Relaxed structures: LaLuY2O6

In LaLuY2O6, every Y atom was replaced by Al or Sc. Each began in the structure of LaLuY2O6, and the atoms and the lattice relaxed within its symmetry.

LaLuY2O6 (Pm), relaxed in PBE (CP2K):
{"group": "Pm", "cell": {"a": 5.931, "b": 3.692, "c": 6.56, "beta": 91.03}, "sites": [["La", "1a", 0.2308, 0, 0.6549], ["Lu", "1a", 0.7449, 0, 0.3293], ["O", "1a", 0.3675, 0, 0.325], ["O", "1a", 0.6761, 0, 0.6639], ["O", "1a", 0.9871, 0, 0.0206], ["O", "1b", 0.0109, 0.5, 0.4666], ["O", "1b", 0.3567, 0.5, 0.845], ["O", "1b", 0.645, 0.5, 0.1728], ["Y", "1b", 0.2443, 0.5, 0.1696], ["Y", "1b", 0.7367, 0.5, 0.8523]]}

LaLuAl2O6 (Pm), unstable to distortion according to a learned potential, relaxed in PBEsol (VASP):
{"group": "Pm", "cell": {"a": 5.856, "b": 3.273, "c": 6.312, "beta": 97.19}, "sites": [["Al", "1b", 0.1832, 0.5, 0.6268], ["Al", "1b", 0.8108, 0.5, 0.2244], ["La", "1a", 0.3057, 0, 0.1369], ["Lu", "1a", 0.7042, 0, 0.7628], ["O", "1a", 0.312, 0, 0.6999], ["O", "1a", 0.6701, 0, 0.3842], ["O", "1a", 0.9083, 0, 0.0811], ["O", "1b", 0.1269, 0.5, 0.3502], ["O", "1b", 0.5528, 0.5, 0.001], ["O", "1b", 0.9261, 0.5, 0.7327]]}

LaLuAl2O6 (Pm), unstable to distortion according to a learned potential, relaxed in PBE (CP2K):
{"group": "Pm", "cell": {"a": 5.91, "b": 3.318, "c": 6.4, "beta": 97.22}, "sites": [["Al", "1b", 0.1808, 0.5, 0.6253], ["Al", "1b", 0.8114, 0.5, 0.223], ["La", "1a", 0.3079, 0, 0.1392], ["Lu", "1a", 0.7069, 0, 0.7626], ["O", "1a", 0.3107, 0, 0.6986], ["O", "1a", 0.6703, 0, 0.385], ["O", "1a", 0.9078, 0, 0.0799], ["O", "1b", 0.1258, 0.5, 0.3511], ["O", "1b", 0.5529, 0.5, 0.004], ["O", "1b", 0.9254, 0.5, 0.7314]]}

LaLuSc2O6 (Pm), unstable to distortion according to a learned potential, relaxed in PBEsol (VASP):
{"group": "Pm", "cell": {"a": 5.738, "b": 3.561, "c": 6.229, "beta": 90.97}, "sites": [["La", "1a", 0.2029, 0, 0.3331], ["Lu", "1a", 0.7562, 0, 0.6798], ["O", "1a", 0.0013, 0, 0.9725], ["O", "1a", 0.3645, 0, 0.6781], ["O", "1a", 0.6986, 0, 0.3194], ["O", "1b", 0.0098, 0.5, 0.552], ["O", "1b", 0.3595, 0.5, 0.1506], ["O", "1b", 0.6373, 0.5, 0.8404], ["Sc", "1b", 0.2564, 0.5, 0.8246], ["Sc", "1b", 0.7134, 0.5, 0.1496]]}

LaLuSc2O6 (Pm), unstable to distortion according to a learned potential, relaxed in PBE (CP2K):
{"group": "Pm", "cell": {"a": 6.128, "b": 3.62, "c": 6.169, "beta": 93.84}, "sites": [["La", "1a", 0.1574, 0, 0.322], ["Lu", "1a", 0.7624, 0, 0.697], ["O", "1a", 0.0523, 0, 0.9328], ["O", "1a", 0.383, 0, 0.6538], ["O", "1a", 0.7287, 0, 0.3173], ["O", "1b", 0.0022, 0.5, 0.5545], ["O", "1b", 0.3442, 0.5, 0.1629], ["O", "1b", 0.6516, 0.5, 0.8649], ["Sc", "1b", 0.2555, 0.5, 0.813], ["Sc", "1b", 0.6628, 0.5, 0.1818]]}

LaLuSc2O6 (Pm), held on the lattice of LaLuY2O6, relaxed in r2SCAN (VASP):
{"group": "Pm", "cell": {"a": 5.87, "b": 3.672, "c": 6.529, "beta": 90.98}, "sites": [["La", "1a", 0.1883, 0, 0.6603], ["Lu", "1a", 0.7559, 0, 0.312], ["O", "1a", 0.0192, 0, 0.0516], ["O", "1a", 0.3742, 0, 0.3386], ["O", "1a", 0.7263, 0, 0.6895], ["O", "1b", 0.0109, 0.5, 0.4326], ["O", "1b", 0.3501, 0.5, 0.8368], ["O", "1b", 0.632, 0.5, 0.1495], ["Sc", "1b", 0.2496, 0.5, 0.179], ["Sc", "1b", 0.6935, 0.5, 0.8499]]}

LaLuSc2O6 (Pm), held on the lattice of LaLuY2O6, relaxed in PBEsol (VASP):
{"group": "Pm", "cell": {"a": 5.809, "b": 3.664, "c": 6.466, "beta": 90.69}, "sites": [["La", "1a", 0.1899, 0, 0.6623], ["Lu", "1a", 0.7562, 0, 0.3124], ["O", "1a", 0.0133, 0, 0.0457], ["O", "1a", 0.3714, 0, 0.3343], ["O", "1a", 0.7223, 0, 0.6873], ["O", "1b", 0.0137, 0.5, 0.4362], ["O", "1b", 0.351, 0.5, 0.8396], ["O", "1b", 0.6325, 0.5, 0.1524], ["Sc", "1b", 0.2527, 0.5, 0.1794], ["Sc", "1b", 0.6969, 0.5, 0.8505]]}

LaLuSc2O6 (Pm), held on the lattice of LaLuY2O6, relaxed in PBE (CP2K):
{"group": "Pm", "cell": {"a": 5.931, "b": 3.693, "c": 6.559, "beta": 91.02}, "sites": [["La", "1a", 0.1788, 0, 0.66], ["Lu", "1a", 0.7559, 0, 0.3044], ["O", "1a", 0.0376, 0, 0.0652], ["O", "1a", 0.3824, 0, 0.3483], ["O", "1a", 0.7345, 0, 0.6964], ["O", "1b", 0.0074, 0.5, 0.4304], ["O", "1b", 0.3449, 0.5, 0.8309], ["O", "1b", 0.6337, 0.5, 0.1411], ["Sc", "1b", 0.2454, 0.5, 0.182], ["Sc", "1b", 0.6794, 0.5, 0.8414]]}
